Relaxed structures: Cs3ScF6

In Cs3ScF6, a fraction x of the Cs atoms was replaced by Rb. Every composition used one cell of 10 atoms with 3 of these sites, and the atoms and the lattice relaxed.

Cs3ScF6 (Fm-3m), unstable to distortion according to a learned potential, relaxed in MS0 (VASP):
{"group": "Fm-3m", "cell": {"a": 9.686}, "sites": [["Cs", "4a", 0, 0, 0], ["Cs", "8c", 0.25, 0.25, 0.25], ["F", "24e", 0, 0, 0.2903], ["Sc", "4b", 0, 0, 0.5]]}

Cs3ScF6 (Fm-3m), unstable to distortion according to a learned potential, relaxed in LDA (CP2K):
{"group": "Fm-3m", "cell": {"a": 9.392}, "sites": [["Cs", "4a", 0, 0, 0], ["Cs", "8c", 0.25, 0.25, 0.25], ["F", "24e", 0, 0, 0.2886], ["Sc", "4b", 0, 0, 0.5]]}

Cs2RbScF6 (Fm-3m), relaxed in HSE06 (our DFT code):
{"group": "Fm-3m", "cell": {"a": 9.451}, "sites": [["Cs", "8c", 0.25, 0.25, 0.25], ["F", "24e", 0, 0, 0.2861], ["Rb", "4a", 0, 0, 0], ["Sc", "4b", 0, 0, 0.5]]}

Cs2RbScF6 (Fm-3m), relaxed in PBEsol (Quantum ESPRESSO):
{"group": "Fm-3m", "cell": {"a": 9.32}, "sites": [["Cs", "8c", 0.25, 0.25, 0.25], ["F", "24e", 0, 0, 0.284], ["Rb", "4a", 0, 0, 0], ["Sc", "4b", 0, 0, 0.5]]}

Cs2RbScF6 (Fm-3m), relaxed in MS0 (VASP):
{"group": "Fm-3m", "cell": {"a": 9.434}, "sites": [["Cs", "8c", 0.25, 0.25, 0.25], ["F", "24e", 0, 0, 0.2846], ["Rb", "4a", 0, 0, 0], ["Sc", "4b", 0, 0, 0.5]]}

Cs2RbScF6 (Fm-3m), relaxed in LDA (CP2K):
{"group": "Fm-3m", "cell": {"a": 9.136}, "sites": [["Cs", "8c", 0.25, 0.25, 0.25], ["F", "24e", 0, 0, 0.2824], ["Rb", "4a", 0, 0, 0], ["Sc", "4b", 0, 0, 0.5]]}

CsRb2ScF6 (Fm-3m), unstable to distortion according to a learned potential, relaxed in HSE06 (our DFT code):
{"group": "Fm-3m", "cell": {"a": 9.606}, "sites": [["Cs", "4a", 0, 0, 0], ["F", "24e", 0, 0, 0.2903], ["Rb", "8c", 0.25, 0.25, 0.25], ["Sc", "4b", 0, 0, 0.5]]}

CsRb2ScF6 (Fm-3m), unstable to distortion according to a learned potential, relaxed in PBEsol (Quantum ESPRESSO):
{"group": "Fm-3m", "cell": {"a": 9.492}, "sites": [["Cs", "4a", 0, 0, 0], ["F", "24e", 0, 0, 0.2885], ["Rb", "8c", 0.25, 0.25, 0.25], ["Sc", "4b", 0, 0, 0.5]]}

CsRb2ScF6 (Fm-3m), unstable to distortion according to a learned potential, relaxed in r2SCAN (our DFT code):
{"group": "Fm-3m", "cell": {"a": 9.546}, "sites": [["Cs", "4a", 0, 0, 0], ["F", "24e", 0, 0, 0.2893], ["Rb", "8c", 0.25, 0.25, 0.25], ["Sc", "4b", 0, 0, 0.5]]}

CsRb2ScF6 (Fm-3m), unstable to distortion according to a learned potential, relaxed in MS0 (VASP):
{"group": "Fm-3m", "cell": {"a": 9.589}, "sites": [["Cs", "4a", 0, 0, 0], ["F", "24e", 0, 0, 0.2888], ["Rb", "8c", 0.25, 0.25, 0.25], ["Sc", "4b", 0, 0, 0.5]]}

CsRb2ScF6 (Fm-3m), unstable to distortion according to a learned potential, relaxed in LDA (CP2K):
{"group": "Fm-3m", "cell": {"a": 9.334}, "sites": [["Cs", "4a", 0, 0, 0], ["F", "24e", 0, 0, 0.2877], ["Rb", "8c", 0.25, 0.25, 0.25], ["Sc", "4b", 0, 0, 0.5]]}

Rb3ScF6 (Fm-3m), unstable to distortion according to a learned potential, relaxed in MS0 (VASP):
{"group": "Fm-3m", "cell": {"a": 9.311}, "sites": [["F", "24e", 0, 0, 0.2826], ["Rb", "4a", 0, 0, 0], ["Rb", "8c", 0.25, 0.25, 0.25], ["Sc", "4b", 0, 0, 0.5]]}

Rb3ScF6 (Fm-3m), unstable to distortion according to a learned potential, relaxed in LDA (CP2K):
{"group": "Fm-3m", "cell": {"a": 9.044}, "sites": [["F", "24e", 0, 0, 0.2811], ["Rb", "4a", 0, 0, 0], ["Rb", "8c", 0.25, 0.25, 0.25], ["Sc", "4b", 0, 0, 0.5]]}
